Orthorhombic WMoSe3Te from first principles

The starting structure is that of WSe2 (P6_3/mmc), with 1/2 of the W replaced by Mo and 1/4 of the Se replaced by Te in one ordered arrangement.

How was it computed?
We optimised the atoms and lattice with plane-wave PBE+D3(BJ) in VASP, keeping the symmetry. We then ran the hybrid HSE06@PBE (GPAW) on the result. For comparison we relaxed it with the machine-learned potential PET-MAD-S 1.6+D3(BJ).

Computing times, on virtual CPUs of a shared server
Method | k-points | One run
PBE+D3(BJ) (VASP) | 8×5×2 | not given
GLLB-SC (GPAW) | 8×5×2 | 4.6 min on 2 CPUs
HSE06@PBE (GPAW) | 5×3×1 | 2.5 min on 2 CPUs
PET-MAD-S 1.6+D3(BJ) | n/a | under 1 s on 1 CPU
One run is the wall time to compute the 12-atom cell from scratch, at fixed geometry with those k-points, plus any analysis of its bands, orbitals and charges, which differs between methods.

The HSE06@PBE k-mesh misses a band edge, which was reached by a step of 0.12 eV along the PBE+D3(BJ) bands. Spin-orbit coupling is left out of the properties listed below, though the crystal holds Te and W.

What does the calculation predict?
Band gap (eV): PBE+D3(BJ) gives 0.74, HSE06@PBE gives 1.13
Formation energy (eV/atom): PBE+D3(BJ) gives −0.491, PET-MAD-S 1.6+D3(BJ) gives −0.550
Volume per atom (Å³): PBE+D3(BJ) gives 20.99, PET-MAD-S 1.6+D3(BJ) gives 21.92
Bulk modulus (GPa): PET-MAD-S 1.6+D3(BJ) gives 44
Harmonic-mean hole mass (m_e): PBE+D3(BJ) gives 1.03

In PBE+D3(BJ) the gap is indirect; the valence edge is mainly Mo d and W d; the conduction edge is mainly Mo d.

What is known of its stability?
At 0 K, PET-MAD-S 1.6+D3(BJ) finds no imaginary vibration in a supercell of 24 atoms.

Where are the atoms?
The crystal is orthorhombic, Pmc21 (No. 26), with a = 3.337 Å, b = 5.762 Å, c = 13.095 Å. Its sites are Se 2b (1/2, 0.167, 0.6254), 2b (1/2, 0.167, 0.8809), 2a (0, 0.333, 0.3783); Mo 2a (0, 0.671, 0.2532); Te 2a (0, 0.335, 0.1089); W 2b (1/2, 0.162, 0.2534).